Relaxed structures: InAlPSb

In InAlPSb, every Al atom was replaced by B or Ga. Each began in the structure of InAlPSb, and the atoms and the lattice relaxed within its symmetry.

InAlPSb (R3m), relaxed in r2SCAN (VASP):
{"group": "R3m", "cell": {"a": 4.234, "c": 42.22}, "sites": [["Al", "3a", 0, 0, 0.4908], ["Al", "3a", 0, 0, 0.7526], ["In", "3a", 0, 0, 0.01], ["In", "3a", 0, 0, 0.2488], ["P", "3a", 0, 0, 0.0706], ["P", "3a", 0, 0, 0.8088], ["Sb", "3a", 0, 0, 0.3148], ["Sb", "3a", 0, 0, 0.5537]]}

InAlPSb (R3m), relaxed in PBEsol (VASP):
{"group": "R3m", "cell": {"a": 4.217, "c": 42.034}, "sites": [["Al", "3a", 0, 0, 0.4901], ["Al", "3a", 0, 0, 0.7524], ["In", "3a", 0, 0, 0.0105], ["In", "3a", 0, 0, 0.2489], ["P", "3a", 0, 0, 0.0709], ["P", "3a", 0, 0, 0.8089], ["Sb", "3a", 0, 0, 0.3148], ["Sb", "3a", 0, 0, 0.5535]]}

InAlPSb (R3m), relaxed in OFR2 (VASP):
{"group": "R3m", "cell": {"a": 4.216, "c": 41.985}, "sites": [["Al", "3a", 0, 0, 0.4906], ["Al", "3a", 0, 0, 0.7525], ["In", "3a", 0, 0, 0.01], ["In", "3a", 0, 0, 0.2488], ["P", "3a", 0, 0, 0.0706], ["P", "3a", 0, 0, 0.809], ["Sb", "3a", 0, 0, 0.3148], ["Sb", "3a", 0, 0, 0.5537]]}

InGaPSb (R3m), relaxed in r2SCAN (VASP):
{"group": "R3m", "cell": {"a": 4.241, "c": 42.225}, "sites": [["Ga", "3a", 0, 0, 0.4908], ["Ga", "3a", 0, 0, 0.7526], ["In", "3a", 0, 0, 0.0103], ["In", "3a", 0, 0, 0.2488], ["P", "3a", 0, 0, 0.0704], ["P", "3a", 0, 0, 0.8088], ["Sb", "3a", 0, 0, 0.3148], ["Sb", "3a", 0, 0, 0.5536]]}

InGaPSb (R3m), relaxed in PBEsol (VASP):
{"group": "R3m", "cell": {"a": 4.219, "c": 42.064}, "sites": [["Ga", "3a", 0, 0, 0.4906], ["Ga", "3a", 0, 0, 0.7525], ["In", "3a", 0, 0, 0.0104], ["In", "3a", 0, 0, 0.2488], ["P", "3a", 0, 0, 0.0705], ["P", "3a", 0, 0, 0.8088], ["Sb", "3a", 0, 0, 0.3147], ["Sb", "3a", 0, 0, 0.5535]]}

InGaPSb (R3m), relaxed in OFR2 (VASP):
{"group": "R3m", "cell": {"a": 4.217, "c": 42.003}, "sites": [["Ga", "3a", 0, 0, 0.4908], ["Ga", "3a", 0, 0, 0.7526], ["In", "3a", 0, 0, 0.0103], ["In", "3a", 0, 0, 0.2488], ["P", "3a", 0, 0, 0.0705], ["P", "3a", 0, 0, 0.8089], ["Sb", "3a", 0, 0, 0.3147], ["Sb", "3a", 0, 0, 0.5535]]}

InGaPSb (R3m), held on the lattice of InAlPSb, relaxed in r2SCAN (VASP):
{"group": "R3m", "cell": {"a": 4.234, "c": 42.206}, "sites": [["Ga", "3a", 0, 0, 0.4908], ["Ga", "3a", 0, 0, 0.7526], ["In", "3a", 0, 0, 0.0103], ["In", "3a", 0, 0, 0.2488], ["P", "3a", 0, 0, 0.0704], ["P", "3a", 0, 0, 0.8088], ["Sb", "3a", 0, 0, 0.3147], ["Sb", "3a", 0, 0, 0.5536]]}

InGaPSb (R3m), held on the lattice of InAlPSb, relaxed in PBEsol (VASP):
{"group": "R3m", "cell": {"a": 4.217, "c": 42.035}, "sites": [["Ga", "3a", 0, 0, 0.2475], ["Ga", "3a", 0, 0, 0.5094], ["In", "3a", 0, 0, 0.7512], ["In", "3a", 0, 0, 0.9896], ["P", "3a", 0, 0, 0.1912], ["P", "3a", 0, 0, 0.9295], ["Sb", "3a", 0, 0, 0.4465], ["Sb", "3a", 0, 0, 0.6853]]}

InGaPSb (R3m), held on the lattice of InAlPSb, relaxed in OFR2 (VASP):
{"group": "R3m", "cell": {"a": 4.216, "c": 41.983}, "sites": [["Ga", "3a", 0, 0, 0.2474], ["Ga", "3a", 0, 0, 0.5092], ["In", "3a", 0, 0, 0.7512], ["In", "3a", 0, 0, 0.9897], ["P", "3a", 0, 0, 0.1911], ["P", "3a", 0, 0, 0.9295], ["Sb", "3a", 0, 0, 0.4465], ["Sb", "3a", 0, 0, 0.6853]]}
